Tetragonal ZrPt2Sn from first principles

ZrPt2Sn was built from ZrPt2In (Fm-3m) by rearranging the Zr and In atoms into a pattern of space group P42/mmc, then replacing In by Sn.

Method
We optimised the atoms and lattice with plane-wave r2SCAN in our DFT code, keeping the symmetry. For comparison we relaxed it with the hybrid HSE06 (our DFT code), PBEsol (our DFT code) and the machine-learned potential SevenNet-0.

Computing times, on virtual CPUs of a shared AMD EPYC server
Method | k-points | One run
r2SCAN (our DFT code) | 5×5×5 | 84 s on 1 CPU
r2SCAN (VASP) | 5×5×5 | not given
PBEsol (our DFT code) | 5×5×5 | 49 s on 1 CPU
r2SCAN+SOC (our DFT code) | 5×5×5 | 65 s on 4 CPUs
MS1 (VASP) | 5×5×5 | not given
HSE06 (our DFT code) | 5×5×5 | 66 s on 12 CPUs
SevenNet-0 | n/a | under 1 s on 1 CPU
One run is the wall time to compute the 16-atom cell from scratch, at fixed geometry with those k-points, plus any analysis of its bands, orbitals and charges, which differs between methods.

A machine-learned potential finds that this structure, once disturbed, distorts and gains at least 113 meV per atom. HSE06 tends to make a metal's bands too wide and its moments too large, so a GGA is often nearer to measurement. The density of states is a broadened average over interpolated bands, and can be 20% or more from the value at the Fermi level itself.

Structure
data_ZrPt2Sn
_symmetry_space_group_name_H-M 'P42/mmc'
_symmetry_Int_Tables_number 131
_cell_length_a 6.797
_cell_length_b 6.797
_cell_length_c 6.528
_cell_angle_alpha 90
_cell_angle_beta 90
_cell_angle_gamma 90
loop_
_atom_site_label
_atom_site_fract_x
_atom_site_fract_y
_atom_site_fract_z
Zr1 0 0.5 0
Zr2 0 0 0
Sn1 0.5 0.5 0
Sn2 0.5 0 0
Pt1 0.2344 0.2344 0.25

Properties
Property | r2SCAN | HSE06 | PBEsol | SevenNet-0
Formation energy (eV/atom) | −0.695 | −0.798 | −0.676 | −0.725
Volume per atom (Å³) | 18.85 | 18.72 | 18.46 | 18.98
Bulk modulus (GPa) | n/a | n/a | 136 | 133
Density of states within 0.4 eV of E_F (states/eV per atom) | 0.55 | 0.42 | 0.62 | n/a
Highest phonon at Γ (cm⁻¹) | n/a | n/a | 244 | 203

It has no band gap in r2SCAN, and the states at the Fermi level are mainly Zr d and Pt d. It has none in HSE06 either.

Stability
At 0 K, PBEsol finds it unstable, with imaginary vibration at the zone centre (down to 66i cm⁻¹).